Sc5Mn4Si6 (Immm)

The starting structure is that of Sc5Pd4Si6 (Immm), with Pd replaced by Mn.

Method
VASP relaxed the atoms and the lattice in PBE, with PBE PAW potentials (Si, Sc_sv, Mn_pv), a 520 eV cutoff, Gaussian smearing of 0.1 eV and 7×7×7 k-points along the computed cell's own vectors. The spins are collinear and spin–orbit coupling is left out, so no moment has an orbital part. An atom's moment is the part within a sphere round it, so the atoms' moments needn't add up to the cell's. In a test, such moments on V to Ni lay typically 0.2 to 0.4 μB from measured ordered moments. In a test, a search of spin orders like the one below ended with antiparallel spins for three in four known antiferromagnets, and with parallel ones for seven in eight ferromagnets.

Computing times, on virtual CPUs of a shared Intel Xeon server
Method | k-points | Work | Runs | Total CPU time
PBE (VASP) | 7×7×7 | 1 cell of 15 atoms, relaxed | 5 | 4.7 h
A total includes any relaxation, mostly from another method's geometry, and further runs for band edges, spin states, other properties or references, whose cells and meshes can differ.

The PBE formation energy is against the pure elements, each relaxed by the same method, and has no fitted corrections. In a test on known compounds, such values lay typically 0.05 eV per atom from measured enthalpies, and over 0.18 in one case of ten. It doesn't show whether the crystal is stable against other compounds.

Structure
The crystal is orthorhombic (Immm). Its 15-atom cell in extended XYZ format, in Å:
15
Lattice="3.8552 0 0 -1.9276 4.7677 6.5857 1.9276 -4.7677 6.5857" pbc="T T T"
Si 1.928 -1.246 11.232
Si 1.928 1.246 11.232
Si 1.928 1.246 1.939
Si 1.928 -1.246 1.939
Si 1.928 0 5.401
Si 1.928 0 7.77
Sc 0 0 0
Sc 0 0 3.545
Sc 0 0 9.627
Sc 0 1.643 6.586
Sc 3.855 -1.643 6.586
Mn 1.928 -2.18 8.925
Mn 1.928 2.18 8.925
Mn 1.928 2.18 4.246
Mn 1.928 -2.18 4.246

Spin moments in μB, in the same order of atoms:
PBE: −0.05 −0.05 −0.05 −0.05 −0.03 −0.03 −0.09 −0.03 −0.03 −0.07 −0.07 2.32 2.32 2.32 2.32

Results
Net spin moment of the 15-atom cell: PBE gives 8.81 μB
Formation energy: PBE gives −0.631 eV/atom
Volume: PBE gives 16.14 Å³ per atom

In PBE the state given has parallel spins, and no gap or one of under 0.1 eV. Its spins started with sizes of 4 μB on Mn. The crystal was first relaxed from a start with parallel spins, and two other patterns of signs were then tried at that geometry. The first state is the one given. The nearest other had antiparallel spins that cancel, and lay 52 meV per atom of Mn above it. An order that wasn't tried may lie lower. The relaxation kept the symmetry of the atoms and their starting spins. Any distortions of under 0.02 Å were then averaged out.